Relaxed structures from a DFT study of interstitial Cl in Si2CN4 (Aea2)

They can include metastable forms and reference structures, such as a clean host or a free molecule. Learned potentials proposed many of the starting structures, and made any amorphous part.

A periodic cell (C12ClN48Si24, charge +1), relaxed in DD-RSH-CAM:
85
Lattice="10.9346 0 0 5.4673 -6.963 -7.2743 5.4673 6.963 -7.2743" pbc="T T T"
C 10.968 -0.024 -14.368
C 16.339 0.023 -14.296
N 19.403 -1.112 -11.912
C 13.548 -0.101 -11.875
C 19.155 0.054 -11.924
N 13.444 1.079 -11.913
N 18.909 1.217 -11.899
N 13.633 -1.308 -11.791
Si 7.668 -4.102 -9.694
Si 10.398 -2.787 -9.67
Si 15.864 -2.787 -9.695
Si 11.451 2.821 -9.675
Si 16.923 2.855 -9.723
Si 14.185 4.129 -9.691
Si 8.731 4.203 -9.709
Si 13.134 -4.219 -9.497
N 16.159 -1.139 -9.532
C 10.931 0.015 -9.45
C 16.386 0.034 -9.547
N 16.606 1.204 -9.532
N 10.755 -1.164 -9.433
N 11.114 1.19 -9.422
N 7.468 3.305 -8.96
N 11.611 -3.751 -8.914
N 17.094 -3.723 -8.938
N 8.897 -3.176 -8.93
N 14.354 -3.179 -8.929
N 12.955 3.215 -8.925
N 10.227 3.789 -8.937
N 15.685 3.758 -8.937
N 8.034 1.148 -7.461
Si 5.989 -4.163 -7.283
Si 8.698 -2.815 -7.261
C 8.17 -0.02 -7.271
Si 7.672 2.796 -7.344
Si 13.148 2.837 -7.261
Si 15.894 4.137 -7.277
Si 10.401 4.16 -7.27
Si 11.428 -4.127 -7.233
Si 14.2 -2.789 -7.246
N 5.63 -5.804 -7.105
C 13.697 0.027 -7.062
N 13.498 1.2 -7.058
N 11.072 -5.765 -7.005
N 8.305 -1.185 -7.036
N 13.902 -1.148 -7.025
N 5.376 5.751 -7.043
N 10.661 5.809 -6.99
N 7.496 -3.808 -6.507
N 12.949 -3.728 -6.516
N 10.207 -3.163 -6.505
N 15.697 -3.228 -6.511
N 6.175 3.132 -6.513
N 11.642 3.23 -6.508
N 8.889 3.72 -6.519
N 14.392 3.777 -6.501
Si 5.848 2.729 -4.885
Si 8.768 4.142 -4.875
Si 7.662 -4.198 -4.841
Si 13.124 -4.105 -4.847
Si 4.945 -2.863 -4.848
Si 10.372 -2.78 -4.842
Si 11.513 2.831 -4.845
Si 14.221 4.211 -4.846
N 5.341 -1.221 -4.644
N 10.642 -1.12 -4.615
C 5.359 -0.039 -4.648
C 11 0.018 -4.634
N 5.371 1.163 -4.602
N 11.334 1.165 -4.615
Cl 8.308 1.408 -4.617
N 6.16 -3.813 -4.081
N 11.623 -3.7 -4.104
N 3.433 -3.178 -4.093
N 8.881 -3.234 -4.08
N 7.56 2.884 -4.086
N 12.987 3.285 -4.078
N 10.23 3.741 -4.089
N 4.811 3.813 -4.08
N 8.385 -1.173 -2.196
N 2.983 -1.112 -2.243
C 2.752 0.057 -2.243
N 2.527 1.225 -2.204
C 8.169 -0.022 -2.027
N 7.949 1.146 -1.832

A periodic cell (C12ClN48Si24, net moment 1 μB), relaxed in DD-RSH-CAM:
85
Lattice="10.9346 0 0 5.4673 -6.963 -7.2743 5.4673 6.963 -7.2743" pbc="T T T"
C 10.962 -0.024 -14.352
C 16.339 0.012 -14.299
N 13.769 -1.252 -11.874
N 19.382 -1.118 -11.926
C 13.624 -0.062 -11.907
C 19.149 0.05 -11.925
N 13.473 1.123 -11.9
N 18.918 1.217 -11.886
Si 7.663 -4.098 -9.69
Si 10.396 -2.792 -9.676
Si 15.855 -2.805 -9.698
Si 11.447 2.831 -9.677
Si 16.912 2.851 -9.712
Si 8.721 4.201 -9.699
Si 14.179 4.167 -9.678
Si 13.116 -4.19 -9.585
N 16.169 -1.151 -9.537
C 10.929 0.019 -9.463
C 16.377 0.025 -9.547
N 16.579 1.199 -9.528
N 10.746 -1.158 -9.446
N 11.118 1.195 -9.437
N 7.453 3.314 -8.953
N 11.604 -3.747 -8.907
N 17.091 -3.727 -8.925
N 8.894 -3.177 -8.928
N 14.352 -3.184 -8.928
N 12.948 3.23 -8.926
N 10.216 3.782 -8.929
N 15.677 3.761 -8.927
N 8.001 1.14 -7.546
Si 5.984 -4.157 -7.269
Si 8.7 -2.81 -7.261
Si 14.189 -2.802 -7.255
C 8.161 -0.018 -7.315
Si 7.662 2.784 -7.333
Si 13.139 2.837 -7.265
Si 10.382 4.144 -7.255
Si 15.89 4.125 -7.261
Si 11.429 -4.134 -7.239
N 5.636 -5.803 -7.082
N 8.317 -1.178 -7.074
C 13.69 0.021 -7.077
N 13.496 1.196 -7.088
N 11.071 -5.775 -6.997
N 13.888 -1.155 -7.03
N 5.358 5.753 -7.032
N 10.664 5.798 -7.006
N 7.49 -3.786 -6.501
N 12.943 -3.731 -6.504
N 10.204 -3.174 -6.497
N 15.688 -3.22 -6.505
N 6.168 3.129 -6.507
N 11.633 3.216 -6.503
N 8.881 3.697 -6.508
N 14.376 3.776 -6.502
Si 7.665 -4.175 -4.832
Si 13.121 -4.107 -4.838
Si 4.938 -2.83 -4.844
Si 10.378 -2.78 -4.837
Si 5.925 2.763 -4.84
Si 11.501 2.817 -4.835
Si 8.718 4.083 -4.844
Si 14.215 4.198 -4.842
Cl 8.398 0.978 -4.701
N 5.316 -1.192 -4.638
N 10.732 -1.141 -4.622
C 5.356 -0.003 -4.631
C 11.066 0.004 -4.635
N 11.42 1.143 -4.611
N 5.372 1.193 -4.58
N 6.155 -3.787 -4.079
N 11.614 -3.722 -4.097
N 3.426 -3.171 -4.085
N 8.878 -3.194 -4.072
N 12.974 3.29 -4.07
N 10.219 3.712 -4.082
N 4.788 3.813 -4.08
N 7.476 3.096 -4.039
N 2.98 -1.109 -2.235
C 2.75 0.059 -2.233
N 2.526 1.228 -2.189
N 8.388 -1.151 -2.14
C 8.158 0.009 -2.02
N 7.922 1.172 -1.841

A periodic cell (C12ClN48Si24, charge -1), relaxed in DD-RSH-CAM:
85
Lattice="10.9346 0 0 5.4673 -6.963 -7.2743 5.4673 6.963 -7.2743" pbc="T T T"
C 16.39 -0.009 -14.48
C 10.92 -0.005 -14.369
N 13.612 -1.233 -11.92
N 19.413 -1.155 -11.93
C 13.508 -0.043 -11.946
C 19.266 0.027 -11.943
N 13.354 1.138 -11.94
N 19.168 1.218 -11.922
Cl 16.384 -0.002 -11.605
Si 13.131 -4.158 -9.693
Si 7.639 -4.134 -9.698
Si 10.384 -2.82 -9.695
Si 15.857 -2.727 -9.671
C 16.389 -0.004 -9.711
Si 16.92 2.716 -9.671
Si 11.462 2.809 -9.697
Si 8.713 4.149 -9.691
Si 14.205 4.123 -9.699
N 10.681 -1.171 -9.478
C 10.922 -0.005 -9.501
N 11.162 1.161 -9.481
N 16.163 -1.154 -9.239
N 16.617 1.143 -9.235
N 17.077 -3.755 -8.945
N 11.63 -3.734 -8.945
N 8.885 -3.215 -8.931
N 14.349 -3.218 -8.932
N 7.493 3.209 -8.934
N 12.958 3.206 -8.932
N 10.214 3.72 -8.946
N 15.702 3.748 -8.946
Si 5.979 -4.144 -7.285
Si 11.449 -4.15 -7.287
Si 8.72 -2.817 -7.263
Si 14.177 -2.825 -7.273
Si 7.661 2.812 -7.275
Si 13.125 2.804 -7.265
Si 10.394 4.132 -7.287
Si 15.863 4.134 -7.284
N 11.063 -5.789 -7.201
N 10.782 5.77 -7.195
N 5.659 -5.794 -7.082
C 8.204 0.002 -7.061
C 13.64 -0.016 -7.061
N 13.461 1.164 -7.055
N 16.181 5.784 -7.073
N 8.39 -1.176 -7.045
N 13.791 -1.198 -7.01
N 8.045 1.183 -7.019
N 7.482 -3.756 -6.513
N 12.949 -3.785 -6.513
N 10.225 -3.218 -6.505
N 15.676 -3.227 -6.506
N 6.164 3.213 -6.506
N 11.618 3.199 -6.506
N 14.361 3.745 -6.514
N 8.893 3.766 -6.515
Si 7.644 -4.167 -4.851
Si 14.198 4.153 -4.852
Si 13.147 -4.158 -4.841
Si 4.919 -2.818 -4.849
Si 10.411 -2.846 -4.831
Si 5.987 2.809 -4.847
Si 11.432 2.835 -4.83
Si 8.697 4.144 -4.844
N 5.301 -1.185 -4.656
C 5.454 -0.004 -4.671
N 10.737 -1.186 -4.624
C 10.922 -0.005 -4.638
N 5.606 1.177 -4.639
N 11.106 1.176 -4.612
N 6.15 -3.755 -4.086
N 11.64 -3.797 -4.076
N 3.411 -3.162 -4.09
N 8.897 -3.249 -4.09
N 7.498 3.151 -4.092
N 12.947 3.234 -4.089
N 4.759 3.749 -4.084
N 10.205 3.789 -4.077
N 8.395 -1.189 -2.251
N 2.951 -1.163 -2.172
C 2.729 0.008 -2.227
C 8.181 -0.017 -2.229
N 2.51 1.178 -2.244
N 7.963 1.154 -2.171

A periodic cell (C12ClN48Si24, charge -1), relaxed in HSE06:
85
Lattice="10.9346 0 0 5.4673 -6.963 -7.2743 5.4673 6.963 -7.2743" pbc="T T T"
C 10.972 -0.023 -14.317
C 16.388 0.008 -14.316
N 13.846 -1.2 -11.875
N 19.264 -1.196 -11.913
C 13.683 -0.008 -11.891
C 19.15 -0.004 -11.932
N 13.52 1.184 -11.86
N 19.037 1.188 -11.893
Si 7.678 -4.153 -9.708
Si 13.15 -4.245 -9.676
Si 10.423 -2.813 -9.701
Si 15.868 -2.846 -9.71
Si 11.495 2.835 -9.709
Si 16.937 2.802 -9.702
Si 8.75 4.144 -9.707
Si 14.212 4.24 -9.678
N 16.228 -1.202 -9.519
C 10.937 0.01 -9.483
C 16.423 -0.02 -9.488
N 11.138 1.192 -9.503
N 10.732 -1.17 -9.416
N 16.621 1.161 -9.411
N 8.917 -3.228 -8.961
N 14.36 -3.196 -8.962
N 7.51 3.215 -8.964
N 13.002 3.191 -8.965
N 15.729 3.766 -8.951
N 11.633 -3.771 -8.949
N 17.107 -3.777 -8.946
N 10.256 3.769 -8.948
Si 6.009 -4.161 -7.274
Si 11.466 -4.145 -7.283
Si 8.736 -2.832 -7.297
Si 14.204 -2.833 -7.293
Si 7.69 2.812 -7.3
Si 13.16 2.823 -7.298
Si 10.417 4.147 -7.274
Si 15.898 4.133 -7.284
N 8.303 -1.205 -7.203
C 8.21 -0.011 -7.219
N 8.116 1.184 -7.215
N 13.867 -1.19 -7.055
C 13.683 -0.006 -7.085
N 13.499 1.179 -7.072
N 5.651 -5.795 -7.033
N 11.05 -5.763 -6.995
N 5.386 5.747 -6.988
N 10.762 5.782 -7.023
N 7.526 -3.792 -6.521
N 12.974 -3.769 -6.522
N 10.247 -3.164 -6.53
N 15.718 -3.198 -6.531
N 6.18 3.148 -6.532
N 11.647 3.187 -6.533
N 8.902 3.766 -6.522
N 14.39 3.755 -6.523
Si 13.15 -4.156 -4.857
Si 4.939 -2.805 -4.862
Si 5.982 2.808 -4.851
Si 11.493 2.794 -4.865
Si 14.213 4.145 -4.86
Si 7.709 -4.126 -4.837
Si 10.444 -2.82 -4.85
Si 8.72 4.108 -4.84
C 11.117 -0.052 -4.654
N 11.044 -1.251 -4.62
N 5.201 -1.153 -4.638
C 5.319 0.039 -4.65
N 11.248 1.139 -4.647
N 5.384 1.239 -4.62
Cl 8.22 0.003 -4.339
N 11.626 -3.851 -4.111
N 6.182 -3.741 -4.107
N 3.433 -3.191 -4.103
N 8.926 -3.151 -4.092
N 7.499 3.141 -4.091
N 12.994 3.186 -4.102
N 10.244 3.722 -4.107
N 4.801 3.84 -4.111
C 8.217 -0.001 -2.416
N 2.973 -1.18 -2.173
C 2.745 -0.005 -2.203
N 2.517 1.17 -2.181
N 8.432 -1.155 -1.936
N 7.997 1.152 -1.933

A periodic cell (C12ClN48Si24, charge -1), relaxed in DD-RSH-CAM:
85
Lattice="10.9346 0 0 5.4673 -6.963 -7.2743 5.4673 6.963 -7.2743" pbc="T T T"
C 10.967 -0.017 -14.335
C 16.394 0.003 -14.335
N 13.865 -1.188 -11.898
N 19.305 -1.184 -11.926
C 13.681 -0.006 -11.914
C 19.148 -0.004 -11.945
N 13.497 1.175 -11.891
N 18.992 1.176 -11.915
Si 7.68 -4.152 -9.697
Si 13.154 -4.243 -9.669
Si 10.426 -2.817 -9.691
Si 15.871 -2.842 -9.698
Si 11.492 2.831 -9.696
Si 16.936 2.807 -9.69
Si 8.748 4.141 -9.696
Si 14.208 4.235 -9.67
N 10.721 -1.164 -9.452
N 16.209 -1.19 -9.524
C 10.94 0.007 -9.503
C 16.421 -0.017 -9.505
N 11.156 1.179 -9.516
N 16.636 1.155 -9.449
N 11.646 -3.756 -8.932
N 17.117 -3.76 -8.93
N 8.925 -3.24 -8.943
N 14.372 -3.211 -8.945
N 7.503 3.228 -8.943
N 12.991 3.203 -8.946
N 15.717 3.748 -8.932
N 10.246 3.75 -8.93
Si 6.01 -4.158 -7.263
Si 11.471 -4.15 -7.274
Si 8.742 -2.83 -7.284
Si 14.205 -2.831 -7.283
Si 7.687 2.815 -7.285
Si 13.158 2.82 -7.285
Si 10.418 4.144 -7.263
Si 15.893 4.137 -7.273
N 8.361 -1.19 -7.198
C 8.213 -0.008 -7.211
N 8.065 1.174 -7.206
N 5.681 -5.8 -7.052
N 13.888 -1.18 -7.074
C 13.682 -0.006 -7.097
N 13.477 1.168 -7.084
N 11.087 -5.78 -7.017
N 5.346 5.765 -7.013
N 10.74 5.788 -7.047
N 7.517 -3.765 -6.506
N 12.969 -3.751 -6.506
N 10.241 -3.194 -6.512
N 15.709 -3.215 -6.513
N 6.188 3.179 -6.512
N 11.655 3.203 -6.513
N 8.912 3.747 -6.505
N 14.394 3.738 -6.505
Si 4.94 -2.81 -4.851
Si 11.49 2.797 -4.851
Si 13.15 -4.154 -4.847
Si 7.706 -4.126 -4.83
Si 10.442 -2.822 -4.841
Si 5.985 2.808 -4.841
Si 8.722 4.112 -4.83
Si 14.213 4.144 -4.849
N 5.183 -1.152 -4.658
N 10.995 -1.233 -4.651
C 5.332 0.03 -4.671
C 11.098 -0.044 -4.672
N 11.253 1.137 -4.662
N 5.43 1.219 -4.651
Cl 8.216 -0.001 -4.333
N 11.64 -3.817 -4.09
N 6.189 -3.73 -4.087
N 3.445 -3.215 -4.084
N 8.933 -3.173 -4.075
N 7.493 3.162 -4.076
N 12.983 3.207 -4.084
N 10.238 3.714 -4.089
N 4.787 3.805 -4.09
C 8.216 -0.003 -2.441
N 2.981 -1.173 -2.203
C 2.746 -0.006 -2.226
N 2.511 1.161 -2.208
N 8.44 -1.153 -1.965
N 7.991 1.146 -1.965

A periodic cell (C12ClN48Si24, atomic moments summing to 0.8 μB), relaxed in r2SCAN:
85
Lattice="10.9346 0 0 5.4673 -6.963 -7.2743 5.4673 6.963 -7.2743" pbc="T T T"
C 10.892 0.034 -14.326
Cl 16.238 0.834 -11.976
N 19.21 -1.212 -11.89
N 13.889 -1.146 -11.859
C 13.531 0.007 -11.882
C 19.247 -0.009 -11.881
N 13.146 1.149 -11.848
N 19.305 1.2 -11.81
N 17.13 3.053 -11.328
Si 7.692 -4.131 -9.687
Si 13.159 -4.095 -9.736
Si 15.896 -2.797 -9.694
Si 10.412 -2.74 -9.714
Si 11.478 2.893 -9.707
Si 8.736 4.175 -9.69
Si 14.232 4.158 -9.72
Si 16.964 2.761 -9.595
N 10.673 -1.094 -9.477
C 10.893 0.09 -9.485
N 16.242 -1.167 -9.396
N 11.098 1.275 -9.43
C 16.441 0.011 -9.26
N 16.642 1.19 -9.051
N 11.685 -3.629 -8.976
N 12.999 3.225 -8.951
N 10.26 3.84 -8.954
N 15.746 3.806 -8.956
N 17.115 -3.751 -8.947
N 8.914 -3.157 -8.948
N 14.388 -3.18 -8.949
N 7.559 3.173 -8.929
N 11.086 -5.826 -7.626
Si 11.48 -4.196 -7.363
Si 5.994 -4.113 -7.276
Si 8.765 -2.829 -7.262
Si 14.172 -2.849 -7.274
Si 13.153 2.797 -7.29
Si 10.447 4.153 -7.275
Si 15.88 4.167 -7.273
Si 7.712 2.825 -7.248
N 5.586 -5.736 -7.056
C 13.618 -0.042 -7.066
N 13.533 1.161 -7.077
N 8.481 -1.185 -6.951
N 13.693 -1.247 -7
C 8.281 0.007 -6.981
N 10.881 5.768 -7.03
N 16.185 5.804 -6.994
N 8.093 1.2 -6.944
N 12.986 -3.894 -6.53
N 7.514 -3.768 -6.524
N 10.272 -3.284 -6.521
N 15.705 -3.141 -6.525
N 11.636 3.138 -6.525
N 6.189 3.226 -6.53
N 8.929 3.817 -6.526
N 14.372 3.756 -6.531
Si 10.436 -2.908 -4.853
Si 4.908 -2.738 -4.855
Si 6.018 2.887 -4.854
Si 14.191 4.135 -4.863
Si 8.776 4.189 -4.857
Si 13.22 -4.221 -4.847
Si 7.624 -4.145 -4.847
Si 11.478 2.77 -4.846
N 10.885 -1.294 -4.576
N 5.208 -1.099 -4.621
C 10.994 -0.086 -4.617
C 5.433 0.084 -4.622
N 11.107 1.118 -4.605
N 5.65 1.267 -4.566
N 6.152 -3.649 -4.09
N 8.922 -3.262 -4.105
N 3.393 -3.121 -4.105
N 13.002 3.134 -4.102
N 7.539 3.242 -4.127
N 10.28 3.78 -4.097
N 4.788 3.851 -4.114
N 8.422 -1.159 -2.269
C 8.227 0.033 -2.281
N 8.037 1.223 -2.251
C 2.718 0.017 -2.151
N 2.852 -1.18 -2.127
N 2.57 1.211 -2.108
C 5.512 -0.028 -0.061
